Relaxed structures: In7Te10

In In7Te10, one In atom in 14 (site 1 of 3) was replaced by Fe or Mo. All runs used one cell of 34 atoms, in which the atoms and the lattice relaxed.

Fe substituting for In (site 1 of 3) in In7Te10 (R32), 1 in 14, spin-polarized, relaxed in r2SCAN:
{"group": "R3", "cell": {"a": 15.259, "c": 18.982}, "sites": [["Fe", "3a", 0, 0, 0.0863], ["In", "3a", 0, 0, 0.9407], ["In", "9b", 0.006, 0.5862, 0.7474], ["In", "9b", 0.0805, 0.8871, 0.2703], ["In", "9b", 0.0869, 0.7501, 0.5828], ["In", "9b", 0.193, 0.1122, 0.7297], ["Te", "3a", 0, 0, 0.3354], ["Te", "3a", 0, 0, 0.6638], ["Te", "9b", 0.0004, 0.4079, 0.9999], ["Te", "9b", 0.0318, 0.5644, 0.3957], ["Te", "9b", 0.0485, 0.1824, 0.1261], ["Te", "9b", 0.1323, 0.7687, 0.9351], ["Te", "9b", 0.166, 0.6718, 0.1662], ["Te", "9b", 0.1895, 0.0488, 0.8716]]}

Fe substituting for In (site 1 of 3) in In7Te10 (R32), 1 in 14, spin-polarized, relaxed in PBEsol (doubtful):
{"group": "R3", "cell": {"a": 14.869, "c": 18.445}, "sites": [["Fe", "3a", 0, 0, 0.0906], ["In", "3a", 0, 0, 0.9471], ["In", "9b", 0.0002, 0.5778, 0.2505], ["In", "9b", 0.0015, 0.5795, 0.7468], ["In", "9b", 0.0864, 0.8926, 0.2663], ["In", "9b", 0.1932, 0.1087, 0.7313], ["Te", "3a", 0, 0, 0.3386], ["Te", "3a", 0, 0, 0.6588], ["Te", "9b", 0.0007, 0.3982, 0.0008], ["Te", "9b", 0.0315, 0.5641, 0.4011], ["Te", "9b", 0.0389, 0.1819, 0.1193], ["Te", "9b", 0.1326, 0.7676, 0.9297], ["Te", "9b", 0.1623, 0.1573, 0.5002], ["Te", "9b", 0.1837, 0.4772, 0.5423]]}

Fe substituting for In (site 1 of 3) in In7Te10 (R32), 1 in 14, spin-polarized, relaxed in r2SCAN+rVV10:
{"group": "R3", "cell": {"a": 14.992, "c": 18.8}, "sites": [["Fe", "3a", 0, 0, 0.0869], ["In", "3a", 0, 0, 0.9415], ["In", "9b", 0.0026, 0.5814, 0.7466], ["In", "9b", 0.0845, 0.8898, 0.2685], ["In", "9b", 0.0882, 0.7547, 0.5833], ["In", "9b", 0.1941, 0.1097, 0.731], ["Te", "3a", 0, 0, 0.3359], ["Te", "3a", 0, 0, 0.6627], ["Te", "9b", 0.0009, 0.4013, 0.0005], ["Te", "9b", 0.0317, 0.565, 0.3981], ["Te", "9b", 0.0431, 0.1842, 0.1244], ["Te", "9b", 0.1318, 0.7678, 0.9324], ["Te", "9b", 0.1666, 0.1605, 0.4999], ["Te", "9b", 0.1861, 0.4757, 0.5397]]}

Mo substituting for In (site 1 of 3) in In7Te10 (R32), 1 in 14, spin-polarized, relaxed in r2SCAN (doubtful: a missing or small moment may come from starting with too little spin, or none):
{"group": "R3", "cell": {"a": 15.271, "c": 19.059}, "sites": [["In", "3a", 0, 0, 0.9438], ["In", "9b", 0.0016, 0.5859, 0.7454], ["In", "9b", 0.0834, 0.8892, 0.2707], ["In", "9b", 0.0871, 0.7503, 0.5825], ["In", "9b", 0.1923, 0.1111, 0.7302], ["Mo", "3a", 0, 0, 0.0876], ["Te", "3a", 0, 0, 0.3352], ["Te", "3a", 0, 0, 0.6638], ["Te", "9b", 0, 0.4064, 0.0017], ["Te", "9b", 0.0324, 0.5654, 0.395], ["Te", "9b", 0.0505, 0.1842, 0.1244], ["Te", "9b", 0.1322, 0.7665, 0.934], ["Te", "9b", 0.1675, 0.6733, 0.1675], ["Te", "9b", 0.1882, 0.0494, 0.8719]]}

Mo substituting for In (site 1 of 3) in In7Te10 (R32), 1 in 14, spin-polarized, relaxed in PBEsol:
{"group": "R3", "cell": {"a": 14.827, "c": 18.738}, "sites": [["In", "3a", 0, 0, 0.9455], ["In", "9b", 0.0001, 0.5766, 0.2498], ["In", "9b", 0.0872, 0.7505, 0.0775], ["In", "9b", 0.0895, 0.8942, 0.2686], ["In", "9b", 0.1933, 0.1073, 0.731], ["Mo", "3a", 0, 0, 0.0891], ["Te", "3a", 0, 0, 0.3392], ["Te", "3a", 0, 0, 0.6585], ["Te", "9b", 0.0006, 0.3948, 0.003], ["Te", "9b", 0.0322, 0.5649, 0.3991], ["Te", "9b", 0.0416, 0.1858, 0.1216], ["Te", "9b", 0.1324, 0.7665, 0.9295], ["Te", "9b", 0.1649, 0.1542, 0.5031], ["Te", "9b", 0.184, 0.4774, 0.5395]]}

Mo substituting for In (site 1 of 3) in In7Te10 (R32), 1 in 14, spin-polarized, relaxed in r2SCAN+rVV10 (doubtful: a missing or small moment may come from starting with too little spin, or none):
{"group": "R3", "cell": {"a": 14.989, "c": 18.887}, "sites": [["In", "3a", 0, 0, 0.9449], ["In", "9b", 0.0859, 0.7503, 0.0776], ["In", "9b", 0.0877, 0.8919, 0.2684], ["In", "9b", 0.0887, 0.7552, 0.5829], ["In", "9b", 0.1935, 0.1086, 0.7316], ["Mo", "3a", 0, 0, 0.0887], ["Te", "3a", 0, 0, 0.3349], ["Te", "3a", 0, 0, 0.6626], ["Te", "9b", 0.0016, 0.4003, 0.0033], ["Te", "9b", 0.0322, 0.5662, 0.3974], ["Te", "9b", 0.0452, 0.1868, 0.1225], ["Te", "9b", 0.1316, 0.7658, 0.931], ["Te", "9b", 0.1674, 0.1582, 0.5018], ["Te", "9b", 0.1876, 0.4771, 0.5398]]}
